Crystal record: CaIrGa3 (I4mm)

CaIrGa3 was derived from CaIrSn3 (I4mm) by replacing Sn by Ga.

Structure relaxed by r2SCAN in our DFT code. Relaxed separately: PBEsol (our DFT code).

Computing times, on virtual CPUs of a shared AMD EPYC server
Method | k-points | One run
r2SCAN (our DFT code) | 9×9×9 | 62 s on 1 CPU
PBEsol (our DFT code) | 9×9×9 | 46 s on 1 CPU
r2SCAN+SOC (our DFT code) | 9×9×9 | 1.9 min on 1 CPU
HSE06 (our DFT code) | 7×7×7 | 67 s on 4 CPUs
One run is the wall time to compute the 5-atom cell from scratch, at fixed geometry with those k-points, plus any analysis of its bands, orbitals and charges, which differs between methods.

The plasma energy is the unscreened one, from the bands' slopes on the Fermi surface, which was sampled on a fine grid of its own, and not on the k-mesh. It is not the plasmon's energy, which is shifted by transitions between bands. Among metals that have been measured, Drude fits to optical data mostly come within 10% of such values for simple and noble metals. They are up to about 40% lower for transition metals and their compounds, and lower still for strongly correlated ones. The mean over directions is a root mean square. Spin-orbit coupling can matter with Ir: in tests on metals with 5d elements, it lowered the plasma energy by 5% typically and 17% at most. The resistivity is only the part that phonons cause in a perfect, ordered crystal, by the Boltzmann equation with harmonic phonons and no thermal expansion. In tests, half of 74 compounds measured 1.1 to 2 times r2SCAN's value, or 1.2 to 2.1 times PBEsol's, in part from their defects. A quarter measured more, carbides often several times as much, and a few about a third less than was computed. Spin-orbit coupling is left out, and can matter with Ir: in tests with Ta, W, Re, Ir and Pt, leaving it out put the resistivity 4 to 36% low. The mean over directions is the inverse of the mean conductivity, and is near a polycrystal's value.

The crystal is tetragonal (I4mm). Its primitive cell in extended XYZ format, in Å:
5
Lattice="-4.256 0 0 0 4.256 0 2.128 -2.128 -5.3126" pbc="T T T"
Ca 0 0 -0.1
Ga 0 0 -4.358
Ga -2.128 0 -2.723
Ga 0 2.128 -2.723
Ir -2.128 2.128 -1.457

At 0 K, r2SCAN finds no imaginary vibration in a supercell of 135 atoms.

Formation energy (eV/atom): r2SCAN gives −0.558, PBEsol gives −0.492
Volume per atom (Å³): r2SCAN gives 19.25, PBEsol gives 18.96
Resistivity from phonons at 300 K (mean over directions), in μΩ cm: r2SCAN gives 26.1, PBEsol gives 26.7
Drude plasma energy (mean over directions), in eV: r2SCAN gives 5.61, PBEsol gives 5.54

It has no band gap in r2SCAN, and the states at the Fermi level are mainly Ga p and Ir d. It has none in HSE06 either. Local-orbital rev-vdW-DF2 in the program CP2K has no result, as it failed a test of convergence.